Monoclinic TiSn2S2TeSe3 from first principles

TiSn2S2TeSe3 was built from TiSn2S2Se4 (C2/m; itself made from SnSe2 by substitution) by replacing 25% of the Se by Te in an ordered pattern.

Method
Structure relaxed by r2SCAN+D3(BJ) in the program VASP. Relaxed separately: rev-vdW-DF2 (VASP).

Computing times, on virtual CPUs of a shared AMD EPYC server
Method | k-points | One run
r2SCAN+D3(BJ) (VASP) | 8×8×4 | not given
r2SCAN+D3(BJ) (GPAW) | 8×8×4 | 12 min on 8 CPUs
rev-vdW-DF2 (VASP) | 8×8×4 | not given
HSE06+D3(BJ) (VASP) | 5×5×2 | not given
One run is the wall time to compute the 9-atom cell from scratch, at fixed geometry with those k-points, plus any analysis of its bands, orbitals and charges, which differs between methods.

The formation energy's elemental references include the S8 molecule. The density of states is a broadened average over interpolated bands, and can be 20% or more from the value at the Fermi level itself.

Properties
Property | Method and value
Formation energy (eV/atom) | r2SCAN+D3(BJ) gives −0.658, rev-vdW-DF2 gives −0.566
Volume per atom (Å³) | r2SCAN+D3(BJ) gives 25.29, rev-vdW-DF2 gives 25.19
Density of states within 0.4 eV of E_F (states/eV per atom) | r2SCAN+D3(BJ) gives 0.20, rev-vdW-DF2 gives 0.30

It has no band gap in r2SCAN+D3(BJ).

Structure
Monoclinic, Cm (No. 8), with a = 14.092 Å, b = 3.672 Å, c = 9.131 Å, β = 105.5°
S 2a (0.7994, 0, 0.374), 2a (0.1988, 0, 0.637)
Ti 2a (0.5083, 0, 0.981)
Te 2a (0.5060, 0, 0.293)
Se 2a (0.4751, 0, 0.696), 2a (0.8731, 0, 0.973), 2a (0.1390, 0, 0.030)
Sn 2a (0.1703, 0, 0.343), 2a (0.8300, 0, 0.673)